Relaxed structures: Ta2W2Se7Te

A uniaxial stress strained Ta2W2Se7Te along [001]. Positive strain is tensile. Indices refer to the conventional cell of the ordered crystal (Cm). The atoms and the rest of the lattice relaxed, so that the only stress is the imposed one.

Ta2W2Se7Te (P1), +0.8% uniaxial strain along [001], relaxed in r2SCAN+D3(BJ) (VASP) (doubtful: the cells may differ in a second way, such as a distortion that only some of them made, so their differences needn't come from the stated change):
12
Lattice="0.0004 3.3967 -0.001 -5.9274 0 -0.0027 2.9327 -1.6984 13.1348" pbc="T T T"
Te -0.971 1.698 1.439
Se -3.967 0 1.762
Ta -1.937 -0.001 3.391
W -4.988 1.699 3.375
Se -3.976 0.001 4.999
Se -0.974 1.698 5.042
Se 0.944 1.698 8.126
Se -1.983 -0.001 8.173
Ta 1.915 0 9.799
W -0.983 1.698 9.795
Se -1.981 0.001 11.42
Se 0.938 1.699 11.465

Ta2W2Se7Te (P1), +0.8% uniaxial strain along [001], relaxed in PBE+D3(BJ) (VASP) (doubtful: it relaxed to a cell whose proportions differ from the given one's by over 8%):
12
Lattice="0.0003 3.3432 -0.0003 -5.8981 0.0002 -0.0004 2.9132 -1.6689 12.8534" pbc="T T T"
Te -0.956 1.673 1.35
Se -3.952 0.002 1.629
Ta -2.002 -0.001 3.328
W -4.909 1.674 3.292
Se -3.97 0.001 4.98
Se -0.967 1.672 4.97
Se -1.974 0.002 7.929
Se 0.932 1.673 7.913
Ta 1.94 0.002 9.597
W -1.005 1.673 9.591
Se -1.969 0.002 11.261
Se 0.924 1.674 11.276

Ta2W2Se7Te (P1), +1.6% uniaxial strain along [001], relaxed in r2SCAN+D3(BJ) (VASP):
12
Lattice="0.0005 3.3947 -0.0016 -5.9744 -0.0001 -0.0085 2.9687 -1.6993 13.0887" pbc="T T T"
Te -0.965 1.697 1.495
Se -4.002 -0.001 1.68
W -4.91 1.698 3.345
Ta -2.083 -0.001 3.38
Se -4.032 0 5.032
Se -0.958 1.697 4.951
Se -1.983 -0.002 8.141
Se 0.963 1.695 8.104
Ta 1.95 -0.002 9.771
W -0.981 1.695 9.762
Se -1.986 -0.001 11.384
Se 0.955 1.696 11.428

Ta2W2Se7Te (P1), +1.6% uniaxial strain along [001], relaxed in PBE+D3(BJ) (VASP) (doubtful: it relaxed to a cell whose proportions differ from the given one's by over 8%):
12
Lattice="0.0004 3.3365 -0.0006 -5.9449 0.0001 -0.0014 2.9387 -1.6665 12.8393" pbc="T T T"
Te -0.954 1.669 1.354
Se -3.977 0.001 1.621
Ta -2.029 -0.001 3.325
W -4.934 1.671 3.287
Se -3.998 0.001 4.978
Se -0.967 1.668 4.955
Se -1.993 0.001 7.923
Se 0.936 1.669 7.905
Ta 1.953 0.001 9.587
W -1.01 1.669 9.581
Se -1.989 0.002 11.244
Se 0.926 1.67 11.263

Ta2W2Se7Te (P1), +2.4% uniaxial strain along [001], relaxed in r2SCAN+D3(BJ) (VASP):
12
Lattice="0.0006 3.3884 -0.0019 -6.0214 -0.0002 -0.0083 2.9912 -1.6973 13.0698" pbc="T T T"
Te -0.965 1.693 1.493
Se -4.028 -0.002 1.679
W -4.946 1.694 3.34
Ta -2.097 -0.002 3.376
Se -0.959 1.693 4.941
Se -4.057 0 5.024
Se -2.005 -0.003 8.129
Se 0.962 1.691 8.095
W -0.995 1.692 9.748
Ta 1.965 -0.002 9.756
Se -2.007 -0.001 11.367
Se 0.955 1.693 11.409

Ta2W2Se7Te (P1), +2.4% uniaxial strain along [001], relaxed in PBE+D3(BJ) (VASP) (doubtful: it relaxed to a cell whose proportions differ from the given one's by over 8%):
12
Lattice="0.0004 3.331 -0.0009 -5.9917 0.0001 -0.0022 2.9634 -1.665 12.8252" pbc="T T T"
Te -0.954 1.666 1.357
Se -4.003 0.001 1.616
Ta -2.053 -0.001 3.323
W -4.964 1.668 3.282
Se -0.967 1.665 4.942
Se -4.026 0.001 4.974
Se -2.011 0 7.917
Se 0.939 1.665 7.897
Ta 1.966 0 9.577
W -1.015 1.665 9.57
Se -2.009 0.001 11.227
Se 0.93 1.666 11.25

Ta2W2Se7Te (P1), +2.4% uniaxial strain along [001], other dimensions held, relaxed in r2SCAN+D3(BJ) (VASP):
12
Lattice="0.0005 3.3988 -0.0008 -6.0214 0 -0.002 2.9776 -1.6985 13.1599" pbc="T T T"
Te -0.972 1.7 1.521
Se -4.034 0 1.709
Ta -2.1 0 3.401
W -4.949 1.7 3.371
Se -0.961 1.7 4.965
Se -4.06 0.001 5.053
Se -2.016 0 8.202
Se 0.951 1.7 8.164
Ta 1.953 0.001 9.823
W -1.004 1.7 9.819
Se -2.016 0.001 11.438
Se 0.947 1.7 11.477

Ta2W2Se7Te (P1), +2.4% uniaxial strain along [001], other dimensions held, relaxed in PBE+D3(BJ) (VASP) (doubtful: it relaxed to a cell whose proportions differ from the given one's by over 8%):
12
Lattice="0.0003 3.3561 -0.0001 -5.9917 0.0002 0.001 2.9566 -1.6746 12.8708" pbc="T T T"
Te -0.963 1.68 1.383
Se -4.011 0.002 1.632
Ta -2.056 0 3.333
W -4.964 1.681 3.297
Se -0.969 1.678 4.946
Se -4.03 0.001 4.986
Se 0.936 1.68 7.935
Se -2.013 0.002 7.958
Ta 1.96 0.003 9.611
W -1.019 1.68 9.608
Se -2.01 0.003 11.26
Se 0.931 1.68 11.282
